Relaxed structures: Al2TiO5

In Al2TiO5, one Al atom in 12 was replaced by P, Cu or Se. All runs used one cell of 48 atoms, in which the atoms and the lattice relaxed.

P substituting for Al in Al2TiO5 (Cmcm), 1 in 12, relaxed in r2SCAN:
48
Lattice="5.4152 -4.7821 -0.0568 -5.3143 -4.6644 -0.0158 0.0362 -0.075 -9.9027" pbc="T T T"
O -1.716 -7.86 -9.475
P 2.099 -3.843 -9.482
Al -1.754 -3.591 -9.543
Al 0.191 -8.133 -9.393
O 2.009 -7.752 -9.365
O -0.287 -2.775 -9.03
O 2.328 -5.36 -8.918
O -1.804 -5.291 -8.898
O 0.148 -0.386 -8.662
O 0.076 -7.137 -7.732
Ti 1.89 -6.524 -7.409
Ti -1.721 -6.389 -7.428
Ti 0.018 -1.77 -7.389
O 1.834 -2.376 -7.19
O -1.82 -2.409 -7.104
O 1.778 -5.151 -6.209
O -1.657 -5.108 -6.174
O -0.043 -0.445 -6.031
O -1.638 -7.655 -5.668
O 1.755 -7.706 -5.694
O 0.033 -2.97 -5.571
Al -1.793 -3.362 -5.498
Al 1.836 -3.399 -5.535
Al 0.049 -8.238 -5.403
Al -1.666 -6.024 -4.477
Al 1.822 -6.044 -4.496
Al 0.018 -1.408 -4.43
O 0.077 -6.531 -4.271
O -1.846 -1.795 -4.304
O 1.885 -1.826 -4.307
O -1.817 -4.319 -3.876
O 1.888 -4.345 -3.86
O 0.088 -9.117 -3.776
O 0.032 -2.429 -2.807
Ti -1.741 -2.994 -2.574
Ti 1.809 -2.973 -2.572
Ti 0.079 -7.809 -2.484
O 1.843 -7.051 -2.479
O -1.673 -6.98 -2.465
O -1.663 -4.335 -1.262
O 1.956 -4.37 -1.164
O 0.119 -9.029 -1.148
O -1.654 -1.764 -0.954
O 1.713 -1.751 -0.964
O 0.102 -6.506 -0.666
Al 1.958 -6.211 -0.733
Al -1.747 -6.084 -0.714
Al 0.035 -1.284 -0.342

Cu substituting for Al in Al2TiO5 (Cmcm), 1 in 12, relaxed in r2SCAN:
48
Lattice="5.3817 -4.672 -0.0264 -5.3817 -4.672 -0.0264 0 -0.0542 -9.7857" pbc="T T T"
Al 0.018 -8.1 -9.289
Al -1.812 -3.428 -9.263
Cu 1.794 -3.363 -9.305
O -1.781 -7.637 -9.164
O 1.794 -7.634 -9.172
O -0.013 -2.965 -9.138
O 1.794 -5.13 -8.751
O -1.802 -5.141 -8.663
O 0.008 -0.469 -8.637
O 0.004 -7.16 -7.392
Ti 1.794 -6.398 -7.393
O -1.797 -2.488 -7.366
Ti -1.794 -6.392 -7.325
Ti 0 -1.72 -7.298
O 1.794 -2.349 -7.137
O 1.794 -5.083 -6.139
O -1.754 -5.094 -6.044
O -0.04 -0.422 -6.017
O -1.764 -7.6 -5.558
O 1.794 -7.597 -5.596
Al 0.004 -8.051 -5.457
Al 1.794 -3.332 -5.488
O -0.03 -2.928 -5.532
Al -1.798 -3.379 -5.431
Al -1.79 -6.014 -4.366
Al 1.794 -5.986 -4.442
O 0.018 -6.444 -4.26
O 1.794 -1.762 -4.259
Al -0.004 -1.342 -4.34
O -1.812 -1.772 -4.233
O 1.794 -4.267 -3.891
O 0.009 -8.957 -3.785
O -1.802 -4.285 -3.759
Ti 0.002 -7.666 -2.488
O -1.797 -6.92 -2.479
Ti 1.794 -3.051 -2.518
Ti -1.796 -2.994 -2.462
O 0.003 -2.248 -2.452
O 1.794 -6.951 -2.45
O 1.794 -4.4 -1.405
O 0.02 -8.962 -1.181
O -1.814 -4.29 -1.155
O -0.005 -6.458 -0.681
O -1.788 -1.786 -0.655
Al -1.775 -6.007 -0.552
Al 1.794 -6.014 -0.613
O 1.794 -1.785 -0.617
Al -0.019 -1.335 -0.526

Cu substituting for Al in Al2TiO5 (Cmcm), 1 in 12, relaxed in r2SCAN+rVV10:
48
Lattice="5.3777 -4.6613 -0.0259 -5.3777 -4.6613 -0.0259 0 -0.0533 -9.7535" pbc="T T T"
Al 0.018 -8.081 -9.255
Cu 1.793 -3.355 -9.27
Al -1.811 -3.42 -9.229
O -1.779 -7.624 -9.134
O 1.793 -7.618 -9.141
O -0.013 -2.962 -9.108
O 1.793 -5.117 -8.716
O -1.799 -5.132 -8.635
O 0.007 -0.47 -8.609
O 0.004 -7.153 -7.365
Ti 1.793 -6.389 -7.363
Ti -1.794 -6.385 -7.303
O -1.796 -2.492 -7.339
Ti 0.001 -1.724 -7.277
O 1.793 -2.35 -7.117
O 1.793 -5.075 -6.115
O -1.753 -5.084 -6.027
O -0.04 -0.423 -6.001
O 1.793 -7.584 -5.574
O -1.765 -7.587 -5.539
Al 1.793 -3.328 -5.469
O -0.028 -2.926 -5.513
Al 0.003 -8.032 -5.444
Al -1.796 -3.371 -5.419
Al -1.79 -5.998 -4.352
Al 1.793 -5.975 -4.413
Al -0.003 -1.337 -4.326
O 0.015 -6.425 -4.247
O -1.807 -1.764 -4.222
O 1.793 -1.754 -4.244
O 1.793 -4.255 -3.872
O 0.008 -8.934 -3.772
O -1.8 -4.273 -3.747
Ti 0.001 -7.64 -2.481
O -1.796 -6.896 -2.466
O 1.793 -6.922 -2.454
Ti -1.794 -2.979 -2.455
Ti 1.793 -3.035 -2.505
O 0.003 -2.234 -2.44
O 1.793 -4.386 -1.396
O 0.023 -8.938 -1.179
O -1.816 -4.277 -1.153
O -0.003 -6.438 -0.678
O -1.789 -1.777 -0.652
Al -1.773 -5.993 -0.556
Al 1.793 -5.997 -0.608
O 1.793 -1.777 -0.614
Al -0.019 -1.331 -0.53

Cu substituting for Al in Al2TiO5 (Cmcm), 1 in 12, relaxed in HSE06:
48
Lattice="5.3682 -4.6663 -0.0268 -5.3682 -4.6663 -0.0268 0 -0.0551 -9.7811" pbc="T T T"
Al 0.015 -8.088 -9.287
Al -1.804 -3.422 -9.26
Cu 1.789 -3.356 -9.305
O -1.786 -7.627 -9.152
O 1.789 -7.619 -9.163
O -0.003 -2.961 -9.125
O 1.789 -5.117 -8.755
O -1.797 -5.134 -8.655
O 0.008 -0.467 -8.628
O 0.003 -7.128 -7.401
Ti 1.789 -6.381 -7.405
O -1.793 -2.462 -7.374
Ti -1.787 -6.372 -7.316
Ti -0.003 -1.706 -7.289
O 1.789 -2.326 -7.13
O 1.789 -5.073 -6.15
O -1.745 -5.086 -6.038
O -0.045 -0.42 -6.011
O -1.754 -7.582 -5.564
O 1.789 -7.579 -5.612
Al 1.789 -3.321 -5.491
O -0.036 -2.915 -5.538
Al 0.007 -8.043 -5.444
Al -1.797 -3.377 -5.417
Al 1.789 -5.971 -4.468
Al -1.783 -6.01 -4.361
O 1.789 -1.767 -4.256
Al -0.006 -1.343 -4.335
O 0.026 -6.446 -4.248
O -1.815 -1.779 -4.221
O 1.789 -4.262 -3.9
O 0.01 -8.949 -3.78
O -1.8 -4.283 -3.753
Ti 0.003 -7.668 -2.482
O -1.794 -6.932 -2.486
Ti 1.789 -3.062 -2.525
Ti -1.792 -3.001 -2.455
O 0.005 -2.265 -2.46
O 1.789 -6.975 -2.424
O 1.789 -4.402 -1.419
O 0.014 -8.954 -1.178
O -1.804 -4.287 -1.151
O -0.01 -6.459 -0.687
O -1.779 -1.793 -0.66
Al 1.789 -6.011 -0.617
O 1.789 -1.799 -0.611
Al -1.769 -5.997 -0.539
Al -0.02 -1.331 -0.513

Se substituting for Al in Al2TiO5 (Cmcm), 1 in 12, spin-polarized, relaxed in r2SCAN:
48
Lattice="5.4611 -4.7007 0.0016 -5.4611 -4.7007 0.0016 0 0.0033 -9.6944" pbc="T T T"
Se 1.82 -3.557 -9.198
Al -1.868 -3.41 -9.151
Al 0.048 -8.111 -9.15
O -1.712 -7.618 -9.077
O -0.108 -2.917 -9.078
O 1.82 -7.662 -9.036
O 1.82 -5.229 -8.637
O -1.849 -5.144 -8.576
O 0.029 -0.443 -8.578
O -0.019 -7.217 -7.225
Ti 1.82 -6.533 -7.151
Ti -1.816 -6.416 -7.241
O -1.801 -2.517 -7.227
Ti -0.005 -1.715 -7.243
O 1.82 -2.335 -7.044
O -1.747 -5.105 -5.974
O 1.82 -5.101 -5.996
O -0.073 -0.404 -5.975
O 1.82 -7.675 -5.49
Al -0.021 -8.073 -5.379
O -1.818 -7.615 -5.425
Al -1.799 -3.372 -5.381
Al 1.82 -3.345 -5.376
O -0.002 -2.915 -5.427
Al -1.782 -6.01 -4.299
Al 1.82 -5.979 -4.293
Al -0.039 -1.31 -4.301
O 0.038 -6.458 -4.209
O -1.858 -1.757 -4.211
O 1.82 -1.698 -4.184
O -0.012 -8.977 -3.714
O -1.808 -4.276 -3.716
O 1.82 -4.259 -3.696
Ti 1.82 -2.821 -2.524
Ti -0.006 -7.665 -2.433
O -1.767 -6.879 -2.444
O 1.82 -6.924 -2.403
Ti -1.814 -2.964 -2.435
O -0.054 -2.179 -2.446
O -0.005 -8.977 -1.135
O -1.816 -4.276 -1.137
O 1.82 -4.298 -1.097
O 1.82 -1.713 -0.789
O 0.02 -6.462 -0.661
O -1.841 -1.761 -0.663
Al 1.82 -6.144 -0.607
Al -1.798 -6.02 -0.577
Al -0.023 -1.32 -0.578

Se substituting for Al in Al2TiO5 (Cmcm), 1 in 12, spin-polarized, relaxed in PBEsol:
48
Lattice="5.4731 -4.707 0.0023 -5.4731 -4.707 0.0023 0 0.0047 -9.6624" pbc="T T T"
Se 1.824 -3.536 -9.163
Al 0.049 -8.115 -9.114
Al -1.873 -3.408 -9.116
O 1.824 -7.664 -9.001
O -1.721 -7.616 -9.031
O -0.104 -2.909 -9.033
O 1.824 -5.239 -8.599
O -1.85 -5.145 -8.541
O 0.025 -0.438 -8.543
O -0.008 -7.223 -7.201
Ti -1.817 -6.435 -7.221
O -1.817 -2.516 -7.204
Ti -0.007 -1.728 -7.223
Ti 1.824 -6.543 -7.133
O 1.824 -2.356 -7.05
O -1.761 -5.112 -5.959
O 1.824 -5.113 -5.979
O -0.063 -0.405 -5.961
O 1.824 -7.676 -5.463
Al -0.02 -8.084 -5.361
O -1.824 -7.627 -5.418
Al -1.804 -3.377 -5.363
Al 1.824 -3.354 -5.366
O 0 -2.92 -5.42
Al -1.789 -6.017 -4.288
Al 1.824 -6 -4.271
Al -0.035 -1.31 -4.29
O 0.03 -6.467 -4.19
O -1.854 -1.76 -4.192
O 1.824 -1.708 -4.17
O -0.013 -8.989 -3.693
O -1.812 -4.282 -3.696
O 1.824 -4.264 -3.677
Ti 1.824 -2.828 -2.515
Ti -0.008 -7.664 -2.424
O -1.788 -6.896 -2.43
O 1.824 -6.927 -2.405
Ti -1.817 -2.957 -2.427
O -0.037 -2.189 -2.432
O 0 -8.987 -1.133
O -1.824 -4.28 -1.136
O 1.824 -4.3 -1.112
O 1.824 -1.733 -0.769
O 0.018 -6.472 -0.661
O -1.842 -1.765 -0.663
Al 1.824 -6.143 -0.606
Al -1.799 -6.024 -0.571
Al -0.025 -1.317 -0.574

Se substituting for Al in Al2TiO5 (Cmcm), 1 in 12, spin-polarized, relaxed in r2SCAN+rVV10:
48
Lattice="5.4543 -4.6907 0.0017 -5.4543 -4.6907 0.0017 0 0.0035 -9.6696" pbc="T T T"
Se 1.818 -3.546 -9.172
Al 0.048 -8.093 -9.122
O -1.712 -7.605 -9.054
Al -1.866 -3.402 -9.123
O -0.106 -2.914 -9.056
O 1.818 -7.647 -9.014
O 1.818 -5.218 -8.612
O -1.847 -5.134 -8.553
O 0.029 -0.443 -8.555
O -0.018 -7.209 -7.21
Ti -1.813 -6.408 -7.224
O -1.8 -2.518 -7.212
Ti -0.005 -1.718 -7.225
Ti 1.818 -6.523 -7.135
O 1.818 -2.334 -7.028
O -1.744 -5.096 -5.96
O 1.818 -5.091 -5.982
O -0.074 -0.405 -5.962
O 1.818 -7.663 -5.474
Al -0.021 -8.058 -5.366
O -1.816 -7.604 -5.412
Al -1.797 -3.367 -5.368
Al 1.818 -3.341 -5.362
O -0.002 -2.913 -5.414
Al -1.78 -5.997 -4.288
Al 1.818 -5.968 -4.28
Al -0.038 -1.306 -4.289
O 0.036 -6.442 -4.2
O -1.854 -1.751 -4.201
O 1.818 -1.691 -4.176
O -0.012 -8.957 -3.702
O -1.807 -4.267 -3.704
O 1.818 -4.25 -3.683
Ti 1.818 -2.812 -2.516
Ti -0.006 -7.643 -2.427
O -1.766 -6.86 -2.437
O 1.818 -6.903 -2.4
Ti -1.812 -2.952 -2.429
O -0.052 -2.17 -2.438
O -0.004 -8.955 -1.132
O -1.814 -4.264 -1.134
O 1.818 -4.287 -1.097
O 1.818 -1.703 -0.785
O 0.02 -6.443 -0.658
O -1.838 -1.752 -0.66
Al 1.818 -6.127 -0.607
Al -1.796 -6.005 -0.577
Al -0.022 -1.314 -0.579

Se substituting for Al in Al2TiO5 (Cmcm), 1 in 12, spin-polarized, relaxed in HSE06:
48
Lattice="5.4466 -4.6958 -0.0027 -5.4466 -4.6958 -0.0027 0 -0.0055 -9.6949" pbc="T T T"
Al 0.043 -8.123 -9.183
Se 1.816 -3.538 -9.206
Al -1.858 -3.427 -9.18
O -1.718 -7.638 -9.071
O -0.098 -2.942 -9.068
O 1.816 -7.684 -9.022
O 1.816 -5.258 -8.615
O -1.832 -5.155 -8.586
O 0.016 -0.459 -8.583
O 0.001 -7.171 -7.228
Ti 1.816 -6.518 -7.175
Ti -1.814 -6.388 -7.236
O -1.816 -2.476 -7.226
Ti -0.001 -1.692 -7.233
O 1.816 -2.29 -7.043
O -1.738 -5.094 -5.982
O 1.816 -5.108 -6.037
O -0.077 -0.399 -5.98
O 1.816 -7.658 -5.524
O -1.809 -7.602 -5.458
O -0.007 -2.906 -5.455
Al -0.023 -8.059 -5.379
Al -1.793 -3.363 -5.376
Al 1.816 -3.33 -5.37
Al -1.786 -6.005 -4.29
Al 1.816 -5.971 -4.318
Al -0.029 -1.309 -4.288
O 0.042 -6.465 -4.223
O -1.857 -1.77 -4.22
O 1.816 -1.694 -4.213
O -0.013 -8.96 -3.724
O -1.802 -4.264 -3.722
O 1.816 -4.279 -3.741
Ti 1.816 -2.852 -2.534
Ti -0.003 -7.659 -2.442
O 1.816 -6.93 -2.397
O -1.724 -6.849 -2.443
Ti -1.812 -2.963 -2.44
O -0.091 -2.153 -2.441
O -0.002 -8.979 -1.153
O -1.814 -4.283 -1.151
O 1.816 -4.32 -1.048
O 0.025 -6.487 -0.651
O 1.816 -1.76 -0.739
Al 1.816 -6.147 -0.583
Al -1.789 -6.028 -0.591
O -1.841 -1.791 -0.648
Al -0.027 -1.332 -0.589
